Relaxed structures: Ta2WCo9

Biaxial strain was applied to Ta2WCo9 in the (10-10) plane. Positive strain is tensile. The atoms and the rest of the lattice relaxed, so that the only stress is the imposed one.

Ta2WCo9 (R3m), relaxed in r2SCAN (VASP):
{"group": "R3m", "cell": {"a": 5.087, "c": 18.502}, "sites": [["Co", "9b", 0.0154, 0.5077, 0.2221], ["Co", "9b", 0.1685, 0.3371, 0.3344], ["Co", "9b", 0.1761, 0.3523, 0.1101], ["Ta", "3a", 0, 0, 0.2194], ["Ta", "3a", 0, 0, 0.9997], ["W", "3a", 0, 0, 0.7812]]}

Ta2WCo9 (R3m), +0.5% biaxial strain in the (10-10) plane, relaxed in r2SCAN (VASP):
{"group": "Cm", "cell": {"a": 8.779, "b": 5.112, "c": 6.853, "beta": 115.24}, "sites": [["Co", "2a", 0.2139, 0.5, 0.6697], ["Co", "2a", 0.2857, 0, 0.3339], ["Co", "2a", 0.4971, 0, 0.9968], ["Co", "4b", 0.0245, 0.2617, 0.3338], ["Co", "4b", 0.2498, 0.2471, 0.9967], ["Co", "4b", 0.4775, 0.2355, 0.6697], ["Ta", "2a", 0.0003, 0, 0.0011], ["Ta", "2a", 0.2811, 0.5, 0.3416], ["W", "2a", 0.2183, 0, 0.6563]]}

Ta2WCo9 (R3m), +0.5% biaxial strain in the (10-10) plane, relaxed in PBEsol (VASP):
{"group": "Cm", "cell": {"a": 8.746, "b": 5.093, "c": 6.825, "beta": 115.25}, "sites": [["Co", "2a", 0.214, 0.5, 0.6694], ["Co", "2a", 0.2858, 0, 0.3341], ["Co", "2a", 0.4972, 0, 0.9969], ["Co", "4b", 0.0246, 0.2618, 0.334], ["Co", "4b", 0.2498, 0.2472, 0.9968], ["Co", "4b", 0.4773, 0.2359, 0.6694], ["Ta", "2a", 0.0003, 0, 0.001], ["Ta", "2a", 0.2812, 0.5, 0.3418], ["W", "2a", 0.2182, 0, 0.6563]]}

Ta2WCo9 (R3m), +1% biaxial strain in the (10-10) plane, relaxed in r2SCAN (VASP):
{"group": "Cm", "cell": {"a": 8.748, "b": 5.138, "c": 6.874, "beta": 115.02}, "sites": [["Co", "2a", 0.2139, 0.5, 0.6697], ["Co", "2a", 0.2857, 0, 0.334], ["Co", "2a", 0.4972, 0, 0.9968], ["Co", "4b", 0.0249, 0.2619, 0.3339], ["Co", "4b", 0.2497, 0.247, 0.9966], ["Co", "4b", 0.4771, 0.2353, 0.6698], ["Ta", "2a", 0.0004, 0, 0.0012], ["Ta", "2a", 0.2816, 0.5, 0.3415], ["W", "2a", 0.2177, 0, 0.6563]]}

Ta2WCo9 (R3m), +1% biaxial strain in the (10-10) plane, relaxed in PBEsol (VASP):
{"group": "Cm", "cell": {"a": 8.715, "b": 5.119, "c": 6.846, "beta": 115.03}, "sites": [["Co", "2a", 0.2141, 0.5, 0.6694], ["Co", "2a", 0.2858, 0, 0.3343], ["Co", "2a", 0.4973, 0, 0.9968], ["Co", "4b", 0.025, 0.262, 0.3341], ["Co", "4b", 0.2497, 0.2471, 0.9967], ["Co", "4b", 0.4769, 0.2356, 0.6695], ["Ta", "2a", 0.0003, 0, 0.0011], ["Ta", "2a", 0.2818, 0.5, 0.3418], ["W", "2a", 0.2177, 0, 0.6563]]}

Ta2WCo9 (R3m), +1.5% biaxial strain in the (10-10) plane, relaxed in r2SCAN (VASP):
{"group": "Cm", "cell": {"a": 8.717, "b": 5.163, "c": 6.896, "beta": 114.81}, "sites": [["Co", "2a", 0.214, 0.5, 0.6697], ["Co", "2a", 0.2858, 0, 0.3342], ["Co", "2a", 0.4972, 0, 0.9967], ["Co", "4b", 0.0252, 0.262, 0.3339], ["Co", "4b", 0.2497, 0.2469, 0.9964], ["Co", "4b", 0.4768, 0.235, 0.6698], ["Ta", "2a", 0.0004, 0, 0.0013], ["Ta", "2a", 0.282, 0.5, 0.3414], ["W", "2a", 0.2172, 0, 0.6563]]}

Ta2WCo9 (R3m), +1.5% biaxial strain in the (10-10) plane, relaxed in PBEsol (VASP):
{"group": "Cm", "cell": {"a": 8.685, "b": 5.144, "c": 6.868, "beta": 114.82}, "sites": [["Co", "2a", 0.2141, 0.5, 0.6694], ["Co", "2a", 0.2858, 0, 0.3344], ["Co", "2a", 0.4973, 0, 0.9967], ["Co", "4b", 0.0254, 0.2622, 0.3342], ["Co", "4b", 0.2497, 0.247, 0.9965], ["Co", "4b", 0.4765, 0.2353, 0.6695], ["Ta", "2a", 0.0003, 0, 0.0012], ["Ta", "2a", 0.2823, 0.5, 0.3417], ["W", "2a", 0.2171, 0, 0.6562]]}

Ta2WCo9 (R3m), +1.5% biaxial strain in the (10-10) plane, other dimensions held, relaxed in r2SCAN (VASP):
{"group": "Cm", "cell": {"a": 8.811, "b": 5.163, "c": 6.915, "beta": 115.13}, "sites": [["Co", "2a", 0.2139, 0.5, 0.6697], ["Co", "2a", 0.2857, 0, 0.3342], ["Co", "2a", 0.497, 0, 0.9966], ["Co", "4b", 0.0248, 0.2618, 0.334], ["Co", "4b", 0.2498, 0.2469, 0.9964], ["Co", "4b", 0.4773, 0.2352, 0.6698], ["Ta", "2a", 0.0004, 0, 0.0013], ["Ta", "2a", 0.2815, 0.5, 0.3417], ["W", "2a", 0.2178, 0, 0.6561]]}

Ta2WCo9 (R3m), +1.5% biaxial strain in the (10-10) plane, other dimensions held, relaxed in PBEsol (VASP):
{"group": "Cm", "cell": {"a": 8.778, "b": 5.144, "c": 6.886, "beta": 115.14}, "sites": [["Co", "2a", 0.214, 0.5, 0.6694], ["Co", "2a", 0.2858, 0, 0.3345], ["Co", "2a", 0.4971, 0, 0.9966], ["Co", "4b", 0.0249, 0.2619, 0.3343], ["Co", "4b", 0.2497, 0.2469, 0.9965], ["Co", "4b", 0.4771, 0.2355, 0.6695], ["Ta", "2a", 0.0003, 0, 0.0011], ["Ta", "2a", 0.2817, 0.5, 0.3419], ["W", "2a", 0.2177, 0, 0.6561]]}
